Eu4TlAl (F-43m)

The starting structure is that of Gd4IrIn (F-43m), with Gd replaced by Eu, In replaced by Al, and Ir replaced by Tl.

VASP relaxed the atoms and the lattice in PBE+U, with PBE PAW potentials (Al, Eu, Tl_d), a 520 eV cutoff, Gaussian smearing of 0.1 eV, U = 6 eV on Eu f and 3×3×3 k-points along the computed cell's own vectors. The spins are collinear and spin–orbit coupling is left out, so no moment has an orbital part. An atom's moment is the part within a sphere round it, so the atoms' moments needn't add up to the cell's.

Computing times, on virtual CPUs of a shared Intel Xeon server
Method | k-points | Work | Runs | Total CPU time
PBE+U (VASP) | 3×3×3 | 1 cell of 24 atoms, relaxed | 5 | 52 h
A total includes any relaxation, mostly from another method's geometry, and further runs for band edges, spin states, other properties or references, whose cells and meshes can differ.

The PBE+U formation energy is against the pure elements, each relaxed by the same method, and has no fitted corrections. In a test on known compounds, such values lay typically 0.05 eV per atom from measured enthalpies, and over 0.18 in one case of ten. It doesn't show whether the crystal is stable against other compounds.

The crystal is cubic, F-43m (No. 216), with a = 15.179 Å. These and the sites are of the conventional cell, and the computed one has 24 atoms.

Element | Site | Position | Spin moment in PBE+U (μB)
Al | 16e | 0.0681, 0.0681, 0.5681 | −0.01
Eu | 24g | 0.0612, 1/4, 3/4 | 6.84
Eu | 24f | 0, 0, 0.1990 | 6.82
Eu | 16e | 0.1309, 0.1309, 0.3691 | 6.78
Tl | 16e | 0.1532, 0.1532, 0.1532 | 0.01

Net spin moment of the 24-atom cell: PBE+U gives 119.09 μB
Formation energy: PBE+U gives −0.197 eV/atom
Volume: PBE+U gives 36.43 Å³ per atom

In PBE+U the state given has parallel spins, and no gap or one of under 0.1 eV. Its spins started with sizes of 7 μB on Eu. The crystal was relaxed from a start with parallel spins. No other order was tried, so the true one is left open. The relaxation kept the symmetry of the atoms and their starting spins. Any distortions of under 0.02 Å were then averaged out.